Relaxed structures: NbMo2

Films of NbMo2 with (110) faces were cut to different thicknesses. Each has the bulk's composition, and bare surfaces. The in-plane lattice was held at the bulk's, and all atoms relaxed.

The (110) surface of NbMo2 (I4/mmm), 6.7 Å film, relaxed in r2SCAN:
9
Lattice="4.5148 0 0 -2.2574 4.8104 0 0 0 17.4822" pbc="T T F"
Nb 2.257 0 6.451
Mo 0 1.661 6.587
Mo 2.257 3.15 6.587
Nb 0 0 8.741
Mo 2.257 1.627 8.741
Mo 0 3.183 8.741
Mo 0 1.661 10.895
Mo 2.257 3.15 10.895
Nb 2.257 0 11.031

The (110) surface of NbMo2 (I4/mmm), 6.7 Å film, relaxed in PBEsol:
9
Lattice="4.4822 0 0 -2.2411 4.7734 0 0 0 17.4822" pbc="T T F"
Nb 2.241 0 6.471
Mo 0 1.645 6.603
Mo 2.241 3.128 6.603
Nb 0 0 8.741
Mo 2.241 1.608 8.741
Mo 0 3.166 8.741
Mo 0 1.645 10.879
Mo 2.241 3.128 10.879
Nb 2.241 0 11.012

The (110) surface of NbMo2 (I4/mmm), 9.0 Å film, relaxed in r2SCAN:
12
Lattice="4.5148 0 0 -2.2574 4.8104 0 0 0 19.7232" pbc="T T F"
Nb 2.257 0 6.472
Mo 0 1.656 6.591
Mo 2.257 3.155 6.591
Nb 0 0 8.72
Mo 2.257 1.632 8.726
Mo 0 3.178 8.726
Nb 2.257 0 11.004
Mo 0 1.632 10.997
Mo 2.257 3.178 10.997
Mo 2.257 1.656 13.132
Mo 0 3.155 13.132
Nb 0 0 13.251

The (110) surface of NbMo2 (I4/mmm), 9.0 Å film, relaxed in PBEsol:
12
Lattice="4.4822 0 0 -2.2411 4.7734 0 0 0 19.7232" pbc="T T F"
Nb 2.241 0 6.495
Mo 0 1.639 6.615
Mo 2.241 3.134 6.615
Nb 0 0 8.731
Mo 2.241 1.615 8.737
Mo 0 3.159 8.737
Nb 2.241 0 10.993
Mo 0 1.615 10.987
Mo 2.241 3.159 10.987
Mo 2.241 1.639 13.109
Mo 0 3.134 13.109
Nb 0 0 13.228

The (110) surface of NbMo2 (I4/mmm), 11.2 Å film, relaxed in r2SCAN:
15
Lattice="4.5148 0 0 -2.2574 4.8104 0 0 0 21.9643" pbc="T T F"
Nb 2.257 0 6.46
Mo 0 1.658 6.582
Mo 2.257 3.153 6.582
Nb 0 0 8.714
Mo 2.257 1.634 8.724
Mo 0 3.177 8.724
Nb 2.257 0 10.982
Mo 0 1.636 10.982
Mo 2.257 3.175 10.982
Mo 2.257 1.634 13.241
Mo 0 3.177 13.241
Nb 0 0 13.25
Mo 0 1.658 15.383
Mo 2.257 3.153 15.383
Nb 2.257 0 15.505

The (110) surface of NbMo2 (I4/mmm), 11.2 Å film, relaxed in PBEsol:
15
Lattice="4.4822 0 0 -2.2411 4.7734 0 0 0 21.9643" pbc="T T F"
Nb 2.241 0 6.491
Mo 0 1.642 6.613
Mo 2.241 3.131 6.613
Nb 0 0 8.729
Mo 2.241 1.616 8.741
Mo 0 3.157 8.741
Nb 2.241 0 10.982
Mo 0 1.62 10.982
Mo 2.241 3.154 10.982
Nb 0 0 13.235
Mo 2.241 1.616 13.223
Mo 0 3.157 13.223
Mo 0 1.642 15.352
Mo 2.241 3.131 15.352
Nb 2.241 0 15.474

The (110) surface of NbMo2 (I4/mmm), 13.4 Å film, relaxed in r2SCAN:
18
Lattice="4.5148 0 0 -2.2574 4.8104 0 0 0 24.2054" pbc="T T F"
Nb 2.257 0 6.457
Mo 0 1.658 6.569
Mo 2.257 3.152 6.569
Nb 0 0 8.706
Mo 2.257 1.633 8.711
Mo 0 3.177 8.711
Nb 2.257 0 10.976
Mo 0 1.64 10.983
Mo 2.257 3.17 10.983
Nb 0 0 13.229
Mo 2.257 1.64 13.223
Mo 0 3.17 13.223
Nb 2.257 0 15.499
Mo 0 1.633 15.494
Mo 2.257 3.177 15.494
Mo 2.257 1.658 17.636
Mo 0 3.152 17.636
Nb 0 0 17.748

The (110) surface of NbMo2 (I4/mmm), 13.4 Å film, relaxed in PBEsol:
18
Lattice="4.4822 0 0 -2.2411 4.7734 0 0 0 24.2054" pbc="T T F"
Nb 2.241 0 6.495
Mo 0 1.642 6.608
Mo 2.241 3.131 6.608
Nb 0 0 8.73
Mo 2.241 1.616 8.736
Mo 0 3.157 8.736
Nb 2.241 0 10.982
Mo 0 1.623 10.99
Mo 2.241 3.15 10.99
Nb 0 0 13.223
Mo 2.241 1.623 13.215
Mo 0 3.15 13.215
Nb 2.241 0 15.476
Mo 0 1.616 15.47
Mo 2.241 3.157 15.47
Mo 2.241 1.642 17.597
Mo 0 3.131 17.597
Nb 0 0 17.71
